Computed properties of ZrTa3AlSn (Aem2)

ZrTa3AlSn was modelled from ZrTa3Ga2 (Fmm2) by replacing Ga by Sn, then making a 1 + 1 superlattice of Sn and Al (010) planes ({110} on the underlying tetragonal axes).

The geometry is from r2SCAN (VASP, 450 eV cutoff) under symmetry constraints. Single-point runs followed with LDA (ABINIT). Values from the machine-learned potential SevenNet-0 follow a separate relaxation.

Computing times, on virtual CPUs of a shared Intel Xeon server
Method | k-points | One run
r2SCAN (VASP) | 7×7×3 | not given
r2SCAN (GPAW) | 7×7×3 | 3.8 min on 8 CPUs
LDA (ABINIT) | 7×7×3 | not given
LAK (VASP) | 7×7×3 | not given
MGGAC (VASP) | 7×7×3 | not given
SevenNet-0 | n/a | under 1 s on 1 CPU
One run is the wall time to compute the 12-atom cell from scratch, at fixed geometry with those k-points, plus any analysis of its bands, orbitals and charges, which differs between methods.

The density of states is a broadened average over interpolated bands, and can be 20% or more from the value at the Fermi level itself.

Formation energy (eV/atom): r2SCAN gives −0.059, SevenNet-0 gives −0.028
Volume per atom (Å³): r2SCAN gives 19.11, SevenNet-0 gives 19.51
Density of states within 0.4 eV of E_F (states/eV per atom): r2SCAN gives 0.60, LDA gives 0.66

It has no band gap in r2SCAN, and the states at the Fermi level are mainly Ta d.

At 0 K, SevenNet-0 finds it unstable, with imaginary vibration at the zone centre (down to 35i cm⁻¹).

The crystal is orthorhombic (Aem2). Its primitive cell in extended XYZ format, in Å:
12
Lattice="2.3872 -4.7087 0 -5.278 0.117 0 0 0 -9.3304" pbc="T T T"
Al -1.443 -0.694 -6.998
Al -2.889 -2.99 -6.998
Sn -2.961 -2.944 -2.333
Sn -1.516 -0.649 -2.333
Zr -5.252 0.1 -9.263
Zr -1.419 -2.312 -4.732
Ta -2.85 -1.412 -9.204
Ta 0.983 -3.825 -4.791
Ta -0.239 -3.055 -7.853
Ta -4.144 -0.597 -3.394
Ta -4.072 -0.642 -6.143
Ta -0.312 -3.01 -1.271